Relaxed structures: Na2CdSnS4

In Na2CdSnS4, a fraction x of the S atoms was replaced by Se. Every composition used one cell of 8 atoms with 4 of these sites, and the atoms and the lattice relaxed.

Na2CdSnS4 (I-4), relaxed in vdW-DF3-opt1 (Quantum ESPRESSO):
{"group": "I-4", "cell": {"a": 6.529, "c": 9.695}, "sites": [["Cd", "2b", 0, 0, 0.5], ["Na", "2a", 0, 0, 0], ["Na", "2d", 0, 0.5, 0.75], ["S", "8g", 0.2141, 0.2643, 0.376], ["Sn", "2c", 0, 0.5, 0.25]]}

Na2CdSnS4 (I-4), relaxed in optB88-vdW (CP2K):
{"group": "I-4", "cell": {"a": 6.498, "c": 10.235}, "sites": [["Cd", "2b", 0, 0, 0.5], ["Na", "2a", 0, 0, 0], ["Na", "2d", 0, 0.5, 0.75], ["S", "8g", 0.2161, 0.2645, 0.3742], ["Sn", "2c", 0, 0.5, 0.25]]}

Na2CdSnSeS3 (P1), relaxed in PBEsol (our DFT code):
8
Lattice="-0.0527 5.1194 4.6698 0.0077 -5.0655 4.6044 4.6204 -0.052 -4.6597" pbc="T T T"
S 4.314 1.315 -2.222
Cd 4.543 0.105 -0.026
S 2.412 -1.209 0.197
Sn 2.295 -2.458 2.248
Na 2.267 2.556 2.419
Se 2.192 -1.14 4.403
Na 0.112 -4.853 4.606
S 0.193 1.401 6.804

Na2CdSnSe2S2 (C2), relaxed in PBEsol (our DFT code) (doubtful: two programs disagree under PBEsol):
{"group": "C2", "cell": {"a": 9.264, "b": 10.221, "c": 6.553, "beta": 133.89}, "sites": [["Cd", "2a", 0, 0.4959, 0], ["Na", "2a", 0, 0.0131, 0], ["Na", "2b", 0, 0.2232, 0.5], ["S", "4c", 0.204, 0.6115, 0.4683], ["Se", "4c", 0.2378, 0.8643, 0.959], ["Sn", "2b", 0, 0.7374, 0.5]]}

Na2CdSnSe3S (P1), relaxed in PBEsol (our DFT code):
8
Lattice="-0.0135 5.2014 4.7423 0.0587 -5.1437 4.6723 4.7389 -0.0586 -4.6848" pbc="T T T"
Se 4.5 1.349 -2.242
Na 0.104 -0.02 0.013
Cd 4.7 0.044 0.024
S 2.533 -1.209 0.253
Sn 2.402 -2.471 2.305
Na 2.374 2.769 2.465
Se 2.279 -1.108 4.442
Se 0.216 1.429 6.958

Na2CdSnSe4 (I-4), relaxed in vdW-DF3-opt1 (Quantum ESPRESSO) (doubtful: it relaxed to a cell whose proportions differ from the given one's by over 8%):
{"group": "I-4", "cell": {"a": 6.864, "c": 10.003}, "sites": [["Cd", "2b", 0, 0, 0.5], ["Na", "2a", 0, 0, 0], ["Na", "2d", 0, 0.5, 0.75], ["Se", "8g", 0.2158, 0.2631, 0.3784], ["Sn", "2c", 0, 0.5, 0.25]]}

Na2CdSnSe4 (I-4), relaxed in optB88-vdW (CP2K):
{"group": "I-4", "cell": {"a": 6.811, "c": 10.695}, "sites": [["Cd", "2b", 0, 0, 0.5], ["Na", "2a", 0, 0, 0], ["Na", "2d", 0, 0.5, 0.75], ["Se", "8g", 0.2192, 0.2628, 0.376], ["Sn", "2c", 0, 0.5, 0.25]]}
